Relaxed structures: FeRhNi2

The amount of Cu in FeRhNi2 was varied, by putting it in place of one Fe atom in cells of 32 and 16 atoms. In each cell the atoms and the lattice relaxed.

FeRhNi2 (P4/mmm), spin-polarized, relaxed in PBEsol:
{"group": "P4/mmm", "cell": {"a": 3.565, "c": 3.638}, "sites": [["Fe", "1a", 0, 0, 0], ["Ni", "2e", 0, 0.5, 0.5], ["Rh", "1c", 0.5, 0.5, 0]]}

Cu substituting for Fe in FeRhNi2 (P4/mmm), 12.5% Cu, spin-polarized, relaxed in PBEsol:
{"group": "I4/mmm", "cell": {"a": 10.085, "c": 7.257}, "sites": [["Cu", "2a", 0, 0, 0], ["Fe", "2b", 0, 0, 0.5], ["Fe", "4c", 0, 0.5, 0], ["Fe", "8h", 0.2495, 0.2495, 0.5], ["Ni", "16k", 0.1249, 0.3751, 0.25], ["Ni", "16m", 0.1261, 0.1261, 0.2506], ["Rh", "8i", 0, 0.2513, 0], ["Rh", "8j", 0, 0.2499, 0.5]]}

Cu substituting for Fe in FeRhNi2 (P4/mmm), 12.5% Cu, spin-polarized, relaxed in r2SCAN:
{"group": "I4/mmm", "cell": {"a": 10.168, "c": 7.343}, "sites": [["Cu", "2a", 0, 0, 0], ["Fe", "2b", 0, 0, 0.5], ["Fe", "4c", 0, 0.5, 0], ["Fe", "8h", 0.2496, 0.2496, 0.5], ["Ni", "16k", 0.1247, 0.3753, 0.25], ["Ni", "16m", 0.1256, 0.1256, 0.2499], ["Rh", "8i", 0, 0.2503, 0], ["Rh", "8j", 0, 0.2495, 0.5]]}

Cu substituting for Fe in FeRhNi2 (P4/mmm), 25% Cu, spin-polarized, relaxed in PBEsol:
{"group": "I4/mmm", "cell": {"a": 7.132, "c": 7.241}, "sites": [["Cu", "2a", 0, 0, 0], ["Fe", "2b", 0, 0, 0.5], ["Fe", "4c", 0, 0.5, 0], ["Ni", "16n", 0, 0.2518, 0.2498], ["Rh", "8h", 0.2485, 0.2485, 0.5]]}

Cu substituting for Fe in FeRhNi2 (P4/mmm), 25% Cu, spin-polarized, relaxed in r2SCAN (doubtful):
{"group": "I4/mmm", "cell": {"a": 7.192, "c": 7.329}, "sites": [["Cu", "2a", 0, 0, 0], ["Fe", "2b", 0, 0, 0.5], ["Fe", "4c", 0, 0.5, 0], ["Ni", "16n", 0, 0.2507, 0.2505], ["Rh", "8h", 0.2497, 0.2497, 0]]}
